Relaxed structures: SrZrO3

The amount of N in SrZrO3 was varied, by putting it in place of one O atom in cells of 40, 20 and 10 atoms. In each cell the atoms and the lattice relaxed.

N substituting for O in SrZrO3 (Pm-3m), 4.17% N, spin-polarized, relaxed in PBE (Quantum ESPRESSO):
{"group": "P4/mmm", "cell": {"a": 8.339, "c": 8.399}, "sites": [["N", "1b", 0, 0, 0.5], ["O", "1a", 0, 0, 0], ["O", "1c", 0.5, 0.5, 0], ["O", "1d", 0.5, 0.5, 0.5], ["O", "2e", 0, 0.5, 0.5], ["O", "2f", 0, 0.5, 0], ["O", "8s", 0, 0.2504, 0.2344], ["O", "8t", 0.2501, 0.5, 0.2614], ["Sr", "4j", 0.238, 0.238, 0], ["Sr", "4k", 0.2623, 0.2623, 0.5], ["Zr", "2g", 0, 0, 0.2521], ["Zr", "2h", 0.5, 0.5, 0.2468], ["Zr", "4i", 0, 0.5, 0.2497]]}

N substituting for O in SrZrO3 (Pm-3m), 8.33% N, spin-polarized, relaxed in PBE (Quantum ESPRESSO):
{"group": "I4/mmm", "cell": {"a": 8.337, "c": 8.439}, "sites": [["N", "2a", 0, 0, 0], ["O", "2b", 0, 0, 0.5], ["O", "4c", 0, 0.5, 0], ["O", "16n", 0, 0.2505, 0.2656], ["Sr", "8h", 0.2385, 0.2385, 0.5], ["Zr", "4d", 0, 0.5, 0.25], ["Zr", "4e", 0, 0, 0.2486]]}

N substituting for O in SrZrO3 (Pm-3m), 16.7% N, spin-polarized, relaxed in PBE (Quantum ESPRESSO):
10
Lattice="-4.1724 0 -4.1724 4.1724 0 -4.1724 4.1724 -4.2618 0" pbc="T T T"
O 4.172 -4.26 -6.259
Sr 2.086 -2.134 -6.259
O 2.086 -4.26 -4.172
O 6.259 -4.26 -4.172
Zr 4.172 -4.239 -4.172
N 0 -2.131 -4.172
O 4.172 -2.13 -4.172
Zr 4.172 -0.024 -4.172
O 4.172 -4.26 -2.086
Sr 2.086 -2.134 -2.086
